Relaxed structures: Ti8Al4C3N

One point defect at a time was put into Ti8Al4C3N: Al vacancy (site 2 of 2); N interstitial. The perfect cell has 32 atoms. Its lattice was held, and the atoms relaxed.

Ti8Al4C3N (P2/m), relaxed in r2SCAN:
{"group": "P2/m", "cell": {"a": 5.267, "b": 3.042, "c": 13.638, "beta": 90.0}, "sites": [["Al", "2m", 0.3342, 0, 0.7493], ["Al", "2n", 0.1676, 0.5, 0.2514], ["C", "1a", 0, 0, 0], ["C", "1c", 0, 0, 0.5], ["C", "1e", 0.5, 0.5, 0], ["N", "1h", 0.5, 0.5, 0.5], ["Ti", "2m", 0.3333, 0, 0.0841], ["Ti", "2m", 0.3351, 0, 0.4171], ["Ti", "2n", 0.1666, 0.5, 0.9156], ["Ti", "2n", 0.169, 0.5, 0.5837]]}

Ti8Al4C3N (P2/m), relaxed in PBEsol:
{"group": "P2/m", "cell": {"a": 5.238, "b": 3.026, "c": 13.557, "beta": 90.0}, "sites": [["Al", "2m", 0.334, 0, 0.7494], ["Al", "2n", 0.1675, 0.5, 0.2514], ["C", "1a", 0, 0, 0], ["C", "1c", 0, 0, 0.5], ["C", "1e", 0.5, 0.5, 0], ["N", "1h", 0.5, 0.5, 0.5], ["Ti", "2m", 0.3333, 0, 0.084], ["Ti", "2m", 0.3354, 0, 0.4176], ["Ti", "2n", 0.1666, 0.5, 0.9158], ["Ti", "2n", 0.1691, 0.5, 0.5834]]}

A neutral Al vacancy (site 2 of 2) in Ti8Al4C3N (P2/m), 32-atom cell, relaxed in r2SCAN:
31
Lattice="-5.2675 3.0422 -0.0001 5.2675 3.0422 0.0001 -0.0002 -3.0422 -13.638" pbc="T T T"
C -0.004 0 -13.63
C -2.639 1.519 -13.611
C 2.628 1.523 -13.611
C 0 3.042 -13.609
Ti 0.859 -1.496 -12.486
Ti -1.734 0 -12.49
Ti 3.509 0 -12.474
Ti 0.859 1.496 -12.486
Al -0.904 -1.515 -10.204
Al 1.772 0 -10.216
Al -0.904 1.515 -10.204
Ti -1.755 0 -7.951
Ti -4.373 1.527 -7.973
Ti 0.895 1.516 -7.973
Ti -1.763 3.042 -7.965
C 0.006 0 -6.842
N -2.627 1.524 -6.833
N 2.64 1.518 -6.833
C 0.005 3.042 -6.845
Ti 1.774 0 -5.699
Ti -0.884 1.525 -5.689
Ti 4.383 1.517 -5.689
Ti 1.771 3.042 -5.703
Al 0.884 1.521 -3.427
Al -1.758 3.042 -3.416
Al 3.509 3.042 -3.422
Al 0.884 4.563 -3.427
Ti -0.884 1.515 -1.143
Ti -3.515 3.042 -1.129
Ti 1.759 3.042 -1.141
Ti -0.884 4.569 -1.143

A neutral Al vacancy (site 2 of 2) in Ti8Al4C3N (P2/m), 32-atom cell, relaxed in PBEsol:
31
Lattice="-5.2384 3.0263 -0.0001 5.2384 3.0263 0.0001 -0.0003 -3.0263 -13.5574" pbc="T T T"
C -0.004 0 -13.546
C -2.625 1.511 -13.533
C 2.614 1.515 -13.533
C 0 3.026 -13.532
Ti 0.858 -1.496 -12.409
Ti -1.732 0 -12.411
Ti 3.489 0 -12.404
Ti 0.858 1.496 -12.409
Al 1.771 0 -10.156
Al -0.902 -1.52 -10.144
Al -0.902 1.52 -10.144
Ti -1.746 0 -7.901
Ti -4.349 1.519 -7.925
Ti 0.889 1.507 -7.925
Ti -1.755 3.026 -7.911
C 0.006 0 -6.801
N -2.614 1.515 -6.794
N 2.624 1.511 -6.794
C 0.006 3.026 -6.804
Ti 1.765 0 -5.673
Ti -0.881 1.516 -5.662
Ti 4.358 1.51 -5.662
Ti 1.762 3.026 -5.677
Al 0.878 1.514 -3.408
Al -1.747 3.026 -3.397
Al 3.491 3.026 -3.4
Al 0.878 4.539 -3.408
Ti -0.878 1.509 -1.131
Ti -3.495 3.026 -1.122
Ti 1.747 3.026 -1.129
Ti -0.878 4.543 -1.131

A neutral N interstitial in Ti8Al4C3N (P2/m), 32-atom cell, relaxed in r2SCAN:
33
Lattice="-5.2675 3.0422 -0.0001 5.2675 3.0422 0.0001 -0.0002 -3.0422 -13.638" pbc="T T T"
C 2.608 1.475 -13.622
Ti 0.85 -1.567 -12.499
Ti 3.495 -0.061 -12.503
Ti -1.772 -0.031 -12.503
Ti 0.833 1.475 -12.499
Al -0.911 -1.567 -10.212
Al -3.533 -0.042 -10.219
Al 1.735 -0.05 -10.219
Al -0.917 1.475 -10.208
Ti 0.856 1.475 -7.954
Ti -1.787 -0.06 -7.934
Ti -4.422 1.475 -7.945
Ti -1.787 3.01 -7.934
C -0.031 -0.051 -6.798
N -2.662 1.475 -6.829
N 2.607 1.475 -6.806
C -0.031 3.001 -6.798
Ti 1.745 -0.053 -5.704
Ti -0.927 1.475 -5.691
Ti 1.745 3.003 -5.704
Ti 4.351 1.475 -5.5
Al 0.859 1.475 -3.432
Al -1.849 2.889 -3.416
Al 3.418 3.103 -3.416
N -0.897 4.517 -3.439
Al 0.987 4.517 -3.424
Ti -0.903 4.517 -1.305
Ti -0.913 1.475 -1.141
Ti -3.533 2.989 -1.137
Ti 1.735 3.003 -1.137
C -0.029 3.002 -0.021
C -2.653 4.517 -0.02
C -0.029 6.033 -0.021

A neutral N interstitial in Ti8Al4C3N (P2/m), 32-atom cell, relaxed in PBEsol:
33
Lattice="-5.2384 3.0263 -0.0001 5.2384 3.0263 0.0001 -0.0003 -3.0263 -13.5574" pbc="T T T"
C 2.593 1.467 -13.544
Ti 0.845 -1.559 -12.43
Ti 3.475 -0.06 -12.432
Ti -1.763 -0.032 -12.432
Ti 0.829 1.467 -12.429
Al -0.906 -1.559 -10.153
Al -3.515 -0.043 -10.16
Al 1.724 -0.049 -10.16
Al -0.911 1.467 -10.148
Ti -1.779 -0.059 -7.881
Ti -4.396 1.467 -7.894
Ti 0.851 1.467 -7.901
Ti -1.779 2.994 -7.881
C -0.032 -0.053 -6.756
N -2.647 1.467 -6.787
N 2.595 1.467 -6.762
C -0.032 2.987 -6.756
Ti 1.736 -0.052 -5.673
Ti -0.922 1.467 -5.658
Ti 1.736 2.987 -5.673
Ti 4.326 1.467 -5.471
Al 0.854 1.467 -3.41
Al -1.842 2.866 -3.395
Al 3.397 3.095 -3.395
N -0.893 4.494 -3.417
Al 0.99 4.494 -3.404
Ti -0.898 4.494 -1.296
Ti -0.907 1.467 -1.133
Ti -3.514 2.974 -1.13
Ti 1.725 2.987 -1.129
C -0.03 2.988 -0.023
C -2.636 4.494 -0.022
C -0.03 5.999 -0.023
